Relaxed structures: Hf4O

In Hf4O, one Hf atom in 24 (14-fold site) was replaced by Zr, Ta or W. All runs used one cell of 30 atoms, in which the atoms and the lattice relaxed.

Hf4O (C2/c), relaxed in r2SCAN (our DFT code):
{"group": "C2/c", "cell": {"a": 6.432, "b": 11.183, "c": 5.074, "beta": 90.02}, "sites": [["Hf", "4e", 0, 0.1692, 0.75], ["Hf", "4e", 0, 0.3307, 0.25], ["Hf", "8f", 0.25, 0.0825, 0.2451], ["O", "4d", 0.25, 0.25, 0.5]]}

Hf4O (C2/c), relaxed in PBEsol (our DFT code):
{"group": "C2/c", "cell": {"a": 6.377, "b": 11.08, "c": 5.038, "beta": 90.03}, "sites": [["Hf", "4e", 0, 0.1684, 0.75], ["Hf", "4e", 0, 0.3315, 0.25], ["Hf", "8f", 0.25, 0.4176, 0.7564], ["O", "4d", 0.25, 0.25, 0.5]]}

Hf4O (C2/c), relaxed in BEEF-vdW (VASP):
{"group": "C2/c", "cell": {"a": 6.456, "b": 11.21, "c": 5.096, "beta": 90.01}, "sites": [["Hf", "4e", 0, 0.1682, 0.75], ["Hf", "4e", 0, 0.3316, 0.25], ["Hf", "8f", 0.25, 0.4178, 0.7568], ["O", "4d", 0.25, 0.25, 0.5]]}

Hf4O (C2/c), relaxed in HSE06 (our DFT code):
{"group": "C2/c", "cell": {"a": 6.446, "b": 11.226, "c": 5.085, "beta": 90.03}, "sites": [["Hf", "4e", 0, 0.1698, 0.75], ["Hf", "4e", 0, 0.33, 0.25], ["Hf", "8f", 0.25, 0.4174, 0.7528], ["O", "4d", 0.25, 0.25, 0.5]]}

Zr substituting for Hf (14-fold site) in Hf4O (C2/c), 1 in 24, relaxed in r2SCAN (our DFT code):
30
Lattice="-6.4338 0 5.0737 3.2227 -5.5929 5.0809 3.2227 5.5929 5.0809" pbc="T T T"
Hf -1.607 -0.897 3.808
Hf 1.615 -0.903 3.814
Hf -0.004 1.877 3.793
O 0.004 0.002 5.079
Hf 1.611 -4.693 6.343
Hf -3.21 -1.875 6.323
Hf 3.214 -1.867 6.323
Zr -4.823 0.907 6.345
Hf 1.615 0.905 6.349
Hf 0.006 3.722 6.326
Hf 0.004 -1.871 6.371
Hf -1.601 0.9 6.353
Hf 3.22 3.718 6.373
O 0.005 -5.591 7.617
O -3.202 -0.008 7.628
O 3.223 0.001 7.62
Hf -3.219 -3.724 8.855
Hf 0.013 -3.716 8.903
Hf -1.599 -0.91 8.891
Hf 1.616 -0.898 8.889
Hf 4.831 -0.91 8.887
Hf -3.206 1.869 8.915
Hf 0.008 1.874 8.864
Hf 3.225 1.874 8.913
Hf -1.605 4.689 8.882
O 6.435 -0.008 10.149
O 0.009 0.001 10.157
Hf -1.601 0.902 11.425
Hf 1.618 0.905 11.428
Hf 0.018 -1.867 11.454

Zr substituting for Hf (14-fold site) in Hf4O (C2/c), 1 in 24, relaxed in PBEsol (our DFT code):
30
Lattice="-6.3782 0 5.0364 3.1949 -5.5416 5.0437 3.1949 5.5416 5.0437" pbc="T T T"
Hf -1.593 -0.899 3.78
Hf 1.6 -0.904 3.785
Hf -0.003 1.86 3.755
O 0.004 0.002 5.042
Hf 1.598 -4.641 6.297
Hf -3.182 -1.858 6.268
Hf 0.004 -1.855 6.332
Hf 3.188 -1.851 6.268
Zr -4.782 0.906 6.298
Hf -1.588 0.901 6.306
Hf 1.6 0.905 6.303
Hf 0.005 3.687 6.271
Hf 3.192 3.684 6.335
O 0.005 -5.54 7.562
O -3.177 -0.006 7.57
O 3.196 0.002 7.565
Hf -3.19 -3.689 8.782
Hf 0.013 -3.682 8.848
Hf -1.585 -0.911 8.825
Hf 1.602 -0.9 8.823
Hf 4.79 -0.911 8.822
Hf 0.008 1.858 8.791
Hf -1.591 4.638 8.818
Hf -3.178 1.853 8.857
Hf 3.197 1.858 8.856
O 0.009 0.002 10.082
O 6.382 -0.006 10.077
Hf -1.587 0.902 11.342
Hf 1.604 0.905 11.344
Hf 0.017 -1.851 11.379

Zr substituting for Hf (14-fold site) in Hf4O (C2/c), 1 in 24, relaxed in BEEF-vdW (VASP):
30
Lattice="-6.4591 0 5.0944 3.2361 -5.6056 5.1027 3.2361 5.6056 5.1027" pbc="T T T"
Hf -1.613 -0.911 3.824
Hf 1.622 -0.916 3.83
Hf -0.003 1.883 3.797
O 0.005 0.002 5.1
Hf -3.223 -1.881 6.339
Hf 3.228 -1.874 6.339
Hf 0.006 3.727 6.342
Hf 1.618 -4.692 6.37
Hf 0.005 -1.878 6.408
Zr -4.842 0.924 6.371
Hf -1.607 0.913 6.379
Hf 1.621 0.918 6.376
Hf 3.234 3.725 6.411
O 0.006 -5.604 7.65
O -3.212 -0.009 7.663
O 3.237 0.001 7.652
Hf -3.231 -3.73 8.882
Hf -1.603 -0.924 8.928
Hf 1.624 -0.912 8.926
Hf 4.851 -0.924 8.924
Hf 0.009 1.882 8.892
Hf -1.611 4.69 8.92
Hf 0.014 -3.722 8.952
Hf -3.217 1.876 8.962
Hf 3.238 1.882 8.961
O 0.01 0.001 10.2
O 6.459 -0.009 10.19
Hf 0.019 -1.874 11.514
Hf -1.606 0.915 11.474
Hf 1.626 0.918 11.476

Zr substituting for Hf (14-fold site) in Hf4O (C2/c), 1 in 24, relaxed in HSE06 (our DFT code):
30
Lattice="-6.4467 0 5.0854 3.2281 -5.6144 5.0914 3.2281 5.6144 5.0914" pbc="T T T"
Hf -1.61 -0.894 3.816
Hf 1.617 -0.9 3.821
Hf -0.002 1.883 3.81
O 0.003 0.002 5.09
Hf -3.218 -1.882 6.348
Hf 3.223 -1.876 6.348
Hf 0.004 3.737 6.35
Hf 1.615 -4.717 6.359
Hf 0.004 -1.878 6.374
Zr -4.833 0.898 6.359
Hf -1.607 0.897 6.365
Hf 1.617 0.901 6.362
Hf 3.226 3.732 6.375
O 0.005 -5.613 7.633
O -3.214 -0.005 7.641
O 3.229 0.001 7.636
Hf -3.224 -3.737 8.888
Hf 0.01 -3.731 8.913
Hf -1.604 -0.905 8.908
Hf 1.618 -0.896 8.907
Hf 4.84 -0.905 8.907
Hf -3.215 1.877 8.921
Hf 0.005 1.881 8.894
Hf 3.23 1.881 8.921
Hf -1.609 4.715 8.902
O 0.007 0.001 10.179
O 6.45 -0.005 10.174
Hf 0.013 -1.876 11.467
Hf -1.605 0.899 11.45
Hf 1.619 0.901 11.452

Ta substituting for Hf (14-fold site) in Hf4O (C2/c), 1 in 24, relaxed in r2SCAN (our DFT code):
30
Lattice="-6.4207 0 5.0623 3.2098 -5.5731 5.0616 3.2098 5.5731 5.0616" pbc="T T T"
O 0.015 0.018 0.022
O -3.208 -0.003 2.533
Hf 0.026 1.847 3.742
Hf -1.605 -0.918 3.797
Hf 1.606 -0.892 3.788
O -0.002 -0.003 5.06
Hf 1.617 -4.669 6.341
Hf -3.217 -1.85 6.285
Hf 3.236 -1.877 6.297
Ta -4.816 0.889 6.328
Hf -1.618 0.904 6.314
Hf 1.607 0.901 6.325
Hf -0.006 3.705 6.296
Hf 0.005 -1.868 6.359
Hf 3.216 3.723 6.369
O -3.225 0.018 7.571
O 3.209 -0.002 7.593
Hf -3.201 -3.704 8.827
Hf -1.606 -0.888 8.846
Hf -0.004 1.862 8.823
Hf -0.027 -3.726 8.913
Hf 1.604 -0.919 8.858
Hf 4.814 -0.888 8.87
Hf -3.22 1.869 8.89
Hf 3.212 1.862 8.893
Hf -1.607 4.681 8.867
O -0.001 -0.002 10.123
Hf -0.028 -1.877 11.419
Hf -1.606 0.905 11.389
Hf 1.602 0.901 11.391

Ta substituting for Hf (14-fold site) in Hf4O (C2/c), 1 in 24, relaxed in PBEsol (our DFT code):
30
Lattice="-6.3641 0 5.0308 3.1796 -5.525 5.0277 3.1796 5.525 5.0277" pbc="T T T"
O -3.181 -0.001 2.516
Hf 0.025 1.834 3.713
Hf -1.592 -0.916 3.772
Hf 1.59 -0.893 3.763
O -0.003 -0.001 5.028
O -6.347 0.017 5.054
Hf 3.207 -1.864 6.25
Hf -3.188 -1.839 6.239
Hf -0.008 3.673 6.249
Hf 1.602 -4.62 6.3
Hf 0.004 -1.852 6.323
Ta -4.774 0.887 6.287
Hf -1.606 0.904 6.271
Hf 1.592 0.902 6.284
Hf 3.184 3.686 6.332
O -3.2 0.017 7.521
O 3.179 -0.002 7.543
Hf -3.175 -3.67 8.766
Hf -1.595 -0.888 8.788
Hf 1.588 -0.918 8.8
Hf 4.77 -0.888 8.811
Hf -0.006 1.847 8.758
Hf 3.181 1.847 8.841
Hf -3.194 1.855 8.837
Hf -1.594 4.632 8.809
Hf -0.029 -3.691 8.859
O -0.003 -0.002 10.057
Hf -0.032 -1.864 11.35
Hf -1.594 0.905 11.315
Hf 1.584 0.902 11.315

Ta substituting for Hf (14-fold site) in Hf4O (C2/c), 1 in 24, relaxed in BEEF-vdW (VASP):
30
Lattice="-6.4445 0 5.0855 3.2233 -5.5868 5.0868 3.2233 5.5868 5.0868" pbc="T T T"
O 0.009 0.013 0.017
O -3.221 -0.001 2.544
Hf -1.611 -0.928 3.815
Hf 1.614 -0.904 3.807
Hf 0.026 1.856 3.754
O -0.001 -0.001 5.085
Hf -3.228 -1.858 6.308
Hf 3.249 -1.887 6.318
Hf -1.623 0.916 6.345
Hf -0.005 3.711 6.319
Hf 1.625 -4.671 6.371
Hf 0.007 -1.875 6.397
Ta -4.833 0.913 6.357
Hf 1.614 0.914 6.357
Hf 3.23 3.729 6.408
O -3.23 0.013 7.613
O 3.223 -0.002 7.63
Hf -3.214 -3.711 8.861
Hf -1.608 -0.904 8.891
Hf 1.613 -0.931 8.901
Hf 4.833 -0.904 8.912
Hf -3.229 1.876 8.941
Hf -0.002 1.87 8.858
Hf 3.227 1.87 8.944
Hf -1.612 4.683 8.909
Hf -0.024 -3.731 8.962
O 0.002 -0.002 10.173
Hf -1.61 0.917 11.444
Hf 1.611 0.914 11.446
Hf -0.024 -1.887 11.484

Ta substituting for Hf (14-fold site) in Hf4O (C2/c), 1 in 24, relaxed in HSE06 (our DFT code):
30
Lattice="-6.4369 0 5.0729 3.2172 -5.5926 5.0713 3.2172 5.5926 5.0713" pbc="T T T"
Hf -1.61 -0.918 3.804
Hf 1.609 -0.888 3.793
Hf 0.024 1.851 3.759
O -6.419 0.022 5.097
O -0.004 -0.005 5.07
Hf -3.227 -1.855 6.307
Hf 3.242 -1.882 6.32
Ta -4.828 0.884 6.341
Hf -1.624 0.902 6.325
Hf 1.609 0.898 6.337
Hf -0.007 3.718 6.317
Hf 1.622 -4.691 6.354
Hf 0.005 -1.874 6.363
Hf 3.225 3.737 6.373
O -3.237 0.022 7.584
O 3.217 -0.001 7.608
O 0.002 5.588 7.61
Hf -3.21 -3.719 8.852
Hf -0.027 -3.741 8.921
Hf -1.611 -0.884 8.862
Hf 1.608 -0.917 8.876
Hf 4.826 -0.884 8.889
Hf -3.229 1.874 8.9
Hf -0.005 1.867 8.85
Hf 3.22 1.867 8.901
Hf -1.611 4.705 8.887
O -0.002 -0.001 10.143
Hf -0.027 -1.882 11.432
Hf -1.611 0.902 11.412
Hf 1.606 0.898 11.414

W substituting for Hf (14-fold site) in Hf4O (C2/c), 1 in 24, relaxed in r2SCAN (our DFT code) (doubtful):
30
Lattice="-6.4089 0 5.055 3.2028 -5.5622 5.053 3.2028 5.5622 5.053" pbc="T T T"
O 0.018 0.02 0.031
O -3.199 -0.005 2.532
Hf 0.047 1.833 3.719
Hf -1.603 -0.923 3.791
Hf 1.603 -0.885 3.774
O -0.006 -0.005 5.049
Hf 1.623 -4.66 6.341
Hf 0.018 -1.865 6.349
Hf 3.251 -1.871 6.28
Hf -3.208 -1.837 6.262
W -4.807 0.872 6.318
Hf -1.626 0.902 6.293
Hf 1.605 0.902 6.308
Hf -0.021 3.697 6.285
Hf 3.206 3.725 6.372
O -3.223 0.02 7.55
O 3.2 0 7.581
Hf -3.188 -3.698 8.818
Hf -1.597 -0.877 8.824
Hf 1.6 -0.93 8.844
Hf -0.005 1.854 8.805
Hf -0.05 -3.729 8.915
Hf 4.797 -0.877 8.863
Hf -3.223 1.864 8.872
Hf 3.206 1.854 8.882
Hf -1.606 4.677 8.86
O 0 0 10.107
Hf -0.051 -1.871 11.408
Hf -1.604 0.912 11.371
Hf 1.595 0.902 11.379

W substituting for Hf (14-fold site) in Hf4O (C2/c), 1 in 24, relaxed in PBEsol (our DFT code):
30
Lattice="-6.3535 0 5.0285 3.171 -5.5127 5.0213 3.171 5.5127 5.0213" pbc="T T T"
O -3.172 -0.003 2.515
Hf 0.042 1.819 3.693
Hf -1.59 -0.921 3.769
Hf 1.586 -0.886 3.754
O -0.009 -0.003 5.023
O -6.329 0.021 5.062
Hf 3.22 -1.863 6.238
Hf -3.184 -1.822 6.222
Hf -0.023 3.663 6.243
Hf 1.608 -4.61 6.304
Hf 0.014 -1.849 6.316
W -4.767 0.878 6.283
Hf -1.617 0.903 6.255
Hf 1.588 0.902 6.271
Hf 3.175 3.69 6.337
O -3.205 0.021 7.504
O 3.168 -0.003 7.533
Hf -0.011 1.839 8.746
Hf -3.165 -3.661 8.762
Hf -1.59 -0.879 8.772
Hf 1.581 -0.929 8.79
Hf 4.752 -0.879 8.809
Hf 3.173 1.839 8.835
Hf -3.198 1.852 8.826
Hf -1.595 4.627 8.806
Hf -0.052 -3.694 8.866
O -0.006 -0.003 10.047
Hf -0.058 -1.863 11.342
Hf -1.596 0.909 11.305
Hf 1.573 0.902 11.309

W substituting for Hf (14-fold site) in Hf4O (C2/c), 1 in 24, relaxed in BEEF-vdW (VASP):
30
Lattice="-6.4321 0 5.0812 3.2177 -5.5734 5.0834 3.2177 5.5734 5.0834" pbc="T T T"
O 0.01 0.009 0.022
O -3.211 -0.004 2.542
Hf 0.044 1.842 3.739
Hf -1.607 -0.93 3.812
Hf 1.613 -0.894 3.8
O -0.004 -0.004 5.081
Hf 3.264 -1.888 6.306
Hf -3.223 -1.839 6.292
Hf -1.632 0.913 6.332
Hf 1.613 0.913 6.347
Hf -0.016 3.7 6.315
Hf 1.635 -4.66 6.374
Hf 0.018 -1.874 6.392
W -4.824 0.924 6.352
Hf 3.226 3.734 6.415
O -3.225 0.009 7.601
O 3.215 -0.001 7.623
Hf -0.002 1.863 8.85
Hf -3.202 -3.703 8.856
Hf -1.595 -0.895 8.878
Hf 1.61 -0.943 8.895
Hf 4.815 -0.895 8.912
Hf -3.227 1.87 8.932
Hf 3.223 1.863 8.94
Hf -1.61 4.679 8.906
Hf -0.042 -3.732 8.968
O 0.006 -0.001 10.167
Hf -1.606 0.919 11.436
Hf 1.608 0.913 11.443
Hf -0.044 -1.888 11.483

W substituting for Hf (14-fold site) in Hf4O (C2/c), 1 in 24, relaxed in HSE06 (our DFT code):
30
Lattice="-6.4244 0 5.0648 3.21 -5.5818 5.0621 3.21 5.5818 5.0621" pbc="T T T"
O 0.022 0.024 0.035
O -3.206 -0.008 2.539
Hf 0.047 1.841 3.735
Hf -1.607 -0.923 3.798
Hf 1.603 -0.879 3.774
O -0.008 -0.008 5.056
Hf 3.257 -1.872 6.298
Hf -3.214 -1.844 6.281
W -4.819 0.849 6.33
Hf -1.633 0.899 6.303
Hf 1.607 0.899 6.316
Hf -0.022 3.71 6.303
Hf 1.629 -4.682 6.355
Hf 0.018 -1.872 6.354
Hf 3.211 3.738 6.377
O -3.236 0.024 7.56
O 3.208 0.001 7.595
Hf -3.197 -3.715 8.842
Hf -1.601 -0.871 8.839
Hf -0.005 1.86 8.831
Hf -0.05 -3.741 8.922
Hf 1.603 -0.925 8.86
Hf 4.808 -0.871 8.88
Hf -3.231 1.867 8.881
Hf 3.211 1.86 8.889
Hf -1.607 4.703 8.884
O -0.001 0.001 10.125
Hf -0.051 -1.872 11.422
Hf -1.609 0.911 11.392
Hf 1.6 0.899 11.403
